Relaxed structures: B3As2Sb

Biaxial strain was applied to B3As2Sb in the (010) plane. Positive strain is tensile. Indices refer to the conventional cell of the ordered crystal (Imm2). On the cubic axes of the simpler crystal in which As and Sb aren't told apart, (010) is of the type {110}. The atoms and the rest of the lattice relaxed, so that the only stress is the imposed one.

B3As2Sb (Imm2), relaxed in r2SCAN (VASP):
{"group": "Imm2", "cell": {"a": 3.494, "b": 10.483, "c": 4.949}, "sites": [["As", "4d", 0, 0.3313, 0.9983], ["B", "2b", 0, 0.5, 0.7799], ["B", "4d", 0, 0.1767, 0.7358], ["Sb", "2a", 0, 0, 0.0019]]}

B3As2Sb (Imm2), -2.4% biaxial strain in the (010) plane, relaxed in r2SCAN (VASP):
{"group": "Imm2", "cell": {"a": 3.41, "b": 10.567, "c": 4.831}, "sites": [["As", "4d", 0, 0.3315, 0.0029], ["B", "2b", 0, 0.5, 0.2172], ["B", "4d", 0, 0.1769, 0.263], ["Sb", "2a", 0, 0, 0.0009]]}

B3As2Sb (Imm2), -2.4% biaxial strain in the (010) plane, relaxed in PBEsol (VASP):
{"group": "Imm2", "cell": {"a": 3.4, "b": 10.55, "c": 4.817}, "sites": [["As", "4d", 0, 0.3315, 0.9971], ["B", "2b", 0, 0.5, 0.7832], ["B", "4d", 0, 0.1769, 0.7371], ["Sb", "2a", 0, 0, 0.9983]]}

B3As2Sb (Imm2), -1.2% biaxial strain in the (010) plane, relaxed in r2SCAN (VASP):
{"group": "Imm2", "cell": {"a": 3.452, "b": 10.522, "c": 4.89}, "sites": [["As", "4d", 0, 0.3314, 0.0022], ["B", "2b", 0, 0.5, 0.2188], ["B", "4d", 0, 0.1768, 0.2637], ["Sb", "2a", 0, 0, 0.9994]]}

B3As2Sb (Imm2), -1.2% biaxial strain in the (010) plane, relaxed in PBEsol (VASP):
{"group": "Imm2", "cell": {"a": 3.442, "b": 10.498, "c": 4.876}, "sites": [["As", "4d", 0, 0.3314, 0.9979], ["B", "2b", 0, 0.5, 0.7816], ["B", "4d", 0, 0.1768, 0.7363], ["Sb", "2a", 0, 0, 0]]}

B3As2Sb (Imm2), +1.2% biaxial strain in the (010) plane, relaxed in r2SCAN (VASP):
{"group": "Imm2", "cell": {"a": 3.536, "b": 10.45, "c": 5.009}, "sites": [["As", "4d", 0, 0.3313, 0.9986], ["B", "2b", 0, 0.5, 0.7787], ["B", "4d", 0, 0.1766, 0.7356], ["Sb", "2a", 0, 0, 0.003]]}

B3As2Sb (Imm2), +1.2% biaxial strain in the (010) plane, relaxed in PBEsol (VASP):
{"group": "Imm2", "cell": {"a": 3.525, "b": 10.415, "c": 4.994}, "sites": [["As", "4d", 0, 0.3313, 0.001], ["B", "2b", 0, 0.5, 0.2212], ["B", "4d", 0, 0.1766, 0.2647], ["Sb", "2a", 0, 0, 0.9973]]}

B3As2Sb (Imm2), +2.4% biaxial strain in the (010) plane, relaxed in r2SCAN (VASP):
{"group": "Imm2", "cell": {"a": 3.578, "b": 10.421, "c": 5.068}, "sites": [["As", "4d", 0, 0.3313, 0.9988], ["B", "2b", 0, 0.5, 0.7776], ["B", "4d", 0, 0.1765, 0.7354], ["Sb", "2a", 0, 0, 0.0039]]}

B3As2Sb (Imm2), +2.4% biaxial strain in the (010) plane, relaxed in PBEsol (VASP):
{"group": "Imm2", "cell": {"a": 3.567, "b": 10.383, "c": 5.053}, "sites": [["As", "4d", 0, 0.3312, 0.9993], ["B", "2b", 0, 0.5, 0.7776], ["B", "4d", 0, 0.1765, 0.735], ["Sb", "2a", 0, 0, 0.0038]]}

B3As2Sb (Imm2), +2.4% biaxial strain in the (010) plane, other dimensions held, relaxed in r2SCAN (VASP):
{"group": "Imm2", "cell": {"a": 3.578, "b": 10.483, "c": 5.068}, "sites": [["As", "4d", 0, 0.3314, 0.9986], ["B", "2b", 0, 0.5, 0.7778], ["B", "4d", 0, 0.1765, 0.7357], ["Sb", "2a", 0, 0, 0.0037]]}

B3As2Sb (Imm2), +2.4% biaxial strain in the (010) plane, other dimensions held, relaxed in PBEsol (VASP):
{"group": "Imm2", "cell": {"a": 3.567, "b": 10.453, "c": 5.053}, "sites": [["As", "4d", 0, 0.3313, 0.999], ["B", "2b", 0, 0.5, 0.7779], ["B", "4d", 0, 0.1765, 0.7353], ["Sb", "2a", 0, 0, 0.0034]]}
